Relaxed structures from a DFT study of Si on Te's site in As2Te3 (C2/m)

They can include metastable forms and reference structures, such as a clean host or a free molecule. Learned potentials proposed many of the starting structures, and made any amorphous part.

A periodic cell (As20SiTe29, charge -2), relaxed in DD-RSH-CAM:
50
Lattice="-0.8559 0 9.9521 7.3066 -10.0542 0.0239 7.3066 10.0542 0.0239" pbc="T T T"
Te 5.317 -6.052 0.325
Te 5.411 -2.014 0.352
Te 12.685 -0.029 0.437
Te 5.451 1.882 0.367
Te 5.32 6.02 0.415
As 10.028 4.077 1.201
As 10.046 -4.029 1.374
As 10.188 0.005 1.469
As 3.012 -1.919 1.682
As 3.114 1.812 1.788
Te 7.398 4.015 2.635
Te 7.406 -0.051 2.685
Te 7.462 -4.088 2.758
Te 7.675 -8.136 2.916
Te 7.568 8.063 2.934
Te 3.65 -4.165 3.34
Te 10.896 -2.016 3.409
Si 3.484 -0.137 3.377
Te 10.855 1.993 3.377
Te 3.731 4.04 3.438
As 8.378 2.015 4.126
As 8.432 -2.044 4.212
As 8.484 5.95 4.222
As 8.545 -6.06 4.293
As 1.377 -0.076 4.576
As 4.904 -1.418 4.976
As 5.176 2.228 5.725
As 5.551 -6.033 5.859
As 12.709 -0.049 5.851
As 5.337 6.006 5.901
Te 2.77 -2.029 6.394
Te 10.321 3.954 6.536
Te 10.203 -0.038 6.578
Te 2.679 2.019 6.578
Te 10.142 -4.048 6.654
Te 6.155 0.051 6.829
Te 6.353 -4.013 7.258
Te 6.375 -8.144 7.376
Te 6.354 4.027 7.368
Te 6.321 8.024 7.385
As 3.737 -4.051 8.53
As 3.479 -0.016 8.522
As 10.896 1.989 8.521
As 10.858 -2.013 8.603
As 3.533 4.005 8.786
Te 8.352 1.905 9.5
Te 8.335 6.003 9.481
Te 8.33 -2.024 9.608
Te 8.349 -6.111 9.75
Te 1.096 -0.025 9.781
